Pb2SnCdSe4 (Pm)

Pb2SnCdSe4 was derived from Pb2SnZnS4 (Pm; itself made from PbS by substitution) by replacing S by Se, then replacing Zn by Cd.

Our DFT code relaxed the cell in r2SCAN, with our DFT code's soft PAW datasets, plane waves to 500 eV, Gaussian smearing of 0.02 eV. That geometry also served for the hybrid HSE06 (our DFT code). A copy was also relaxed with PBEsol (our DFT code).

Computing times, on virtual CPUs of a shared AMD EPYC server
Method | k-points | One run
r2SCAN (our DFT code) | 4×6×3 | 77 s on 1 CPU
PBEsol (our DFT code) | 4×6×3 | 49 s on 1 CPU
rSCAN (GPAW) | 4×6×3 | not given
rMGGAC (VASP) | 4×6×3 | not given
PBE0 (VASP) | 2×3×2 | not given
HSE06 (our DFT code) | 2×3×2 | 69 s on 1 CPU
One run is the wall time to compute the 8-atom cell from scratch, at fixed geometry with those k-points, plus any analysis of its bands, orbitals and charges, which differs between methods.

Spin-orbit coupling is left out of the properties listed below, though the crystal holds Pb.

The crystal is monoclinic (Pm). Its primitive cell in extended XYZ format, in Å:
8
Lattice="7.281 0 -1.3256 0 4.0433 0 -3.1775 0 9.241" pbc="T T T"
Se 3.117 0 7.846
Se 2.791 2.022 -0.274
Se -0.047 2.022 5.247
Se 3.28 0 3.442
Cd 1.688 0 5.603
Sn 5.429 2.022 0.269
Pb 1.609 2.022 2.405
Pb -1.452 0 7.122

Sn has 3 Se at 2.69 to 2.76 Å.

At 0 K, r2SCAN finds a vibration that is very soft or unstable.

Property | r2SCAN | HSE06 | PBEsol
Band gap (eV) | 1.26 | 1.51 | 0.77
Formation energy (eV/atom) | −0.527 | n/a | −0.390
Volume per atom (Å³) | 31.88 | n/a | 30.26
Harmonic-mean electron mass (m_e) | 0.438 | n/a | 0.405
Harmonic-mean hole mass (m_e) | 0.45 | n/a | 0.37
Mean electronic permittivity | 8.64 | n/a | n/a

In r2SCAN the gap is indirect; the valence edge is mainly Se p. PBE0 typically makes a semiconductor's gap 0.5 eV too wide. The hybrid PBE0 in the program VASP disagrees on the band gap, giving 2.14 eV. Local-orbital vdW-DF in the program SIESTA has no result, as its relaxation didn't settle in 14 steps.